Relaxed structures: Mg2ZnO3

A uniaxial stress strained Mg2ZnO3 along [001]. Positive strain is tensile. Indices refer to the conventional cell of the ordered crystal (Immm). On the cubic axes of the simpler crystal in which Mg and Zn aren't told apart, [001] is of the type <110>. The atoms and the rest of the lattice relaxed, so that the only stress is the imposed one.

Mg2ZnO3 (Immm), -0.8% uniaxial strain along [001], relaxed in r2SCAN (VASP):
{"group": "Immm", "cell": {"a": 2.991, "b": 4.233, "c": 8.886}, "sites": [["Mg", "4i", 0, 0, 0.1658], ["O", "2b", 0, 0.5, 0.5], ["O", "4j", 0, 0.5, 0.1711], ["Zn", "2c", 0, 0, 0.5]]}

Mg2ZnO3 (Immm), -0.8% uniaxial strain along [001], relaxed in PBEsol (Quantum ESPRESSO):
{"group": "Immm", "cell": {"a": 3.0, "b": 4.242, "c": 8.898}, "sites": [["Mg", "4i", 0, 0, 0.1655], ["O", "2b", 0, 0.5, 0.5], ["O", "4j", 0, 0.5, 0.1704], ["Zn", "2c", 0, 0, 0.5]]}

Mg2ZnO3 (Immm), +0.8% uniaxial strain along [001], relaxed in r2SCAN (VASP):
{"group": "Immm", "cell": {"a": 2.988, "b": 4.208, "c": 9.029}, "sites": [["Mg", "4i", 0, 0, 0.1659], ["O", "2b", 0, 0.5, 0.5], ["O", "4j", 0, 0.5, 0.1713], ["Zn", "2c", 0, 0, 0.5]]}

Mg2ZnO3 (Immm), +0.8% uniaxial strain along [001], relaxed in PBEsol (Quantum ESPRESSO):
{"group": "Immm", "cell": {"a": 2.995, "b": 4.217, "c": 9.042}, "sites": [["Mg", "4i", 0, 0, 0.1655], ["O", "2b", 0, 0.5, 0.5], ["O", "4j", 0, 0.5, 0.1705], ["Zn", "2c", 0, 0, 0.5]]}

Mg2ZnO3 (Immm), +1.6% uniaxial strain along [001], relaxed in r2SCAN (VASP):
{"group": "Immm", "cell": {"a": 2.986, "b": 4.195, "c": 9.101}, "sites": [["Mg", "4i", 0, 0, 0.1659], ["O", "2b", 0, 0.5, 0.5], ["O", "4j", 0, 0.5, 0.1714], ["Zn", "2c", 0, 0, 0.5]]}

Mg2ZnO3 (Immm), +1.6% uniaxial strain along [001], relaxed in PBEsol (Quantum ESPRESSO):
{"group": "Immm", "cell": {"a": 2.993, "b": 4.205, "c": 9.114}, "sites": [["Mg", "4i", 0, 0, 0.1655], ["O", "2b", 0, 0.5, 0.5], ["O", "4j", 0, 0.5, 0.1706], ["Zn", "2c", 0, 0, 0.5]]}

Mg2ZnO3 (Immm), +1.6% uniaxial strain along [001], other dimensions held, relaxed in r2SCAN (VASP):
{"group": "Immm", "cell": {"a": 2.989, "b": 4.221, "c": 9.101}, "sites": [["Mg", "4i", 0, 0, 0.1658], ["O", "2b", 0, 0.5, 0.5], ["O", "4j", 0, 0.5, 0.1712], ["Zn", "2c", 0, 0, 0.5]]}

Mg2ZnO3 (Immm), +1.6% uniaxial strain along [001], other dimensions held, relaxed in PBEsol (Quantum ESPRESSO):
{"group": "Immm", "cell": {"a": 2.997, "b": 4.23, "c": 9.114}, "sites": [["Mg", "4i", 0, 0, 0.1655], ["O", "2b", 0, 0.5, 0.5], ["O", "4j", 0, 0.5, 0.1705], ["Zn", "2c", 0, 0, 0.5]]}
